Relaxed structures: WMoCSi

Biaxial strain was applied to WMoCSi in the (100) plane. Positive strain is tensile. Indices refer to the conventional cell of the ordered crystal (Pmm2). The atoms and the rest of the lattice relaxed, so that the only stress is the imposed one.

WMoCSi (Pmm2), -0.5% biaxial strain in the (100) plane, relaxed in PBE (Quantum ESPRESSO):
{"group": "Pmm2", "cell": {"a": 2.957, "b": 3.044, "c": 5.743}, "sites": [["C", "1b", 0, 0.5, 0.5016], ["Mo", "1d", 0.5, 0.5, 0.215], ["Si", "1a", 0, 0, 0.9883], ["W", "1c", 0.5, 0, 0.6284]]}

WMoCSi (Pmm2), +0.5% biaxial strain in the (100) plane, relaxed in PBE (Quantum ESPRESSO):
{"group": "Pmm2", "cell": {"a": 2.929, "b": 3.075, "c": 5.801}, "sites": [["C", "1b", 0, 0.5, 0.502], ["Mo", "1d", 0.5, 0.5, 0.2168], ["Si", "1a", 0, 0, 0.9881], ["W", "1c", 0.5, 0, 0.6264]]}

WMoCSi (Pmm2), +1% biaxial strain in the (100) plane, relaxed in PBE (Quantum ESPRESSO):
{"group": "Pmm2", "cell": {"a": 2.916, "b": 3.09, "c": 5.83}, "sites": [["C", "1b", 0, 0.5, 0.5021], ["Mo", "1d", 0.5, 0.5, 0.2176], ["Si", "1a", 0, 0, 0.988], ["W", "1c", 0.5, 0, 0.6256]]}

WMoCSi (Pmm2), +1% biaxial strain in the (100) plane, other dimensions held, relaxed in PBE (Quantum ESPRESSO):
{"group": "Pmm2", "cell": {"a": 2.943, "b": 3.09, "c": 5.83}, "sites": [["C", "1b", 0, 0.5, 0.5018], ["Mo", "1d", 0.5, 0.5, 0.2174], ["Si", "1a", 0, 0, 0.9884], ["W", "1c", 0.5, 0, 0.6257]]}
